Hexagonal ZrNbMo2S8 from first principles

This crystal was built from ZrWMo2S8 (P-6m2; itself made from MoS2 by substitution) by replacing W by Nb.

The geometry is from r2SCAN+D3(BJ) (VASP, 450 eV cutoff) under symmetry constraints. Single-point runs followed with the hybrid HSE06+D3(BJ) (VASP).

Computing times, on virtual CPUs of a shared Intel Xeon server
Method | k-points | One run
r2SCAN+D3(BJ) (VASP) | 11×11×1 | not given
r2SCAN+D3(BJ) (GPAW) | 11×11×1 | 2.1 min on 8 CPUs
MS-B86bl (VASP) | 11×11×1 | not given
r2SCAN (Quantum ESPRESSO) | 11×11×1 | not given
HSE06+D3(BJ) (VASP) | 10×10×1 | not given
One run is the wall time to compute the 12-atom cell from scratch, at fixed geometry with those k-points, plus any analysis of its bands, orbitals and charges, which differs between methods. HSE06+D3(BJ) (VASP) takes its exact exchange from every second k-point along each axis.

The formation energy's elemental references include the S8 molecule. HSE06+D3(BJ) tends to make a metal's bands too wide and its moments too large, so a GGA is often nearer to measurement. The density of states is a broadened average over interpolated bands, and can be 20% or more from the value at the Fermi level itself.

The crystal is hexagonal (P-6m2). Its primitive cell in extended XYZ format, in Å:
12
Lattice="3.3045 0 0 -1.6522 2.8617 0 0 0 24.4937" pbc="T T T"
S 1.652 0.954 4.564
S 0 1.908 1.559
S 1.652 0.954 7.585
S 0 1.908 22.935
S 1.652 0.954 16.908
S 0 1.908 13.882
S 1.652 0.954 19.93
S 0 1.908 10.612
Zr 1.652 0.954 12.247
Mo 0 1.908 6.075
Mo 0 1.908 18.419
Nb 1.652 0.954 0

Property | r2SCAN+D3(BJ) | HSE06+D3(BJ)
Formation energy (eV/atom) | −1.191 | n/a
Volume per atom (Å³) | 19.30 | n/a
Density of states within 0.4 eV of E_F (states/eV per atom) | 0.30 | 0.22

It has no band gap in r2SCAN+D3(BJ). It has none in HSE06+D3(BJ) either.